Crystal record: La2ScInN4 (P4/mmm)

La2ScInN4 was modelled from Y2ScInN4 (P4/mmm; itself made from ScN by substitution) by replacing Y by La.

The geometry is from r2SCAN (VASP, 520 eV cutoff) under symmetry constraints. Values from PBEsol (VASP) and the machine-learned potential PET-MAD-S 1.6 follow a separate relaxation.

Computing times, on virtual CPUs of a shared AMD EPYC server
Method | k-points | One run
r2SCAN (VASP) | 8×8×8 | 3.5 min on 4 CPUs
PBEsol (VASP) | 8×8×8 | 2.9 min on 2 CPUs
HSE06 (VASP) | 5×5×5 | 26 min on 16 CPUs
PET-MAD-S 1.6 | n/a | under 1 s on 1 CPU
One run is the wall time to compute the 8-atom cell from scratch, at fixed geometry with those k-points, plus any analysis of its bands, orbitals and charges, which differs between methods.

A machine-learned potential finds that this structure, once disturbed, distorts and gains at least 102 meV per atom.

Tetragonal, P4/mmm (No. 123), with a = 5.038 Å, c = 4.963 Å
N 2e (0, 1/2, 1/2), 1c (1/2, 1/2, 0), 1a (0, 0, 0)
Sc 1b (0, 0, 1/2)
La 2f (0, 1/2, 0)
In 1d (1/2, 1/2, 1/2)

La has 6 N at 2.48 to 2.52 Å; Sc has 6 N at 2.48 to 2.52 Å; In has 6 N at 2.48 to 2.52 Å.

At 0 K, PBEsol finds it unstable, with imaginary vibration at the zone centre (down to 419i cm⁻¹).

Formation energy (eV/atom): r2SCAN gives −1.081, PBEsol gives −0.960, PET-MAD-S 1.6 gives −1.119
Volume per atom (Å³): r2SCAN gives 15.75, PBEsol gives 15.41, PET-MAD-S 1.6 gives 15.54
Bulk modulus (GPa): PBEsol gives 143, PET-MAD-S 1.6 gives 141
Shear modulus (GPa): PBEsol gives 70, PET-MAD-S 1.6 gives 86
Debye temperature from elasticity (K): PBEsol gives 434, PET-MAD-S 1.6 gives 477
Highest TO phonon at Γ (cm⁻¹): PBEsol gives 447, PET-MAD-S 1.6 gives 448

It has no band gap in r2SCAN.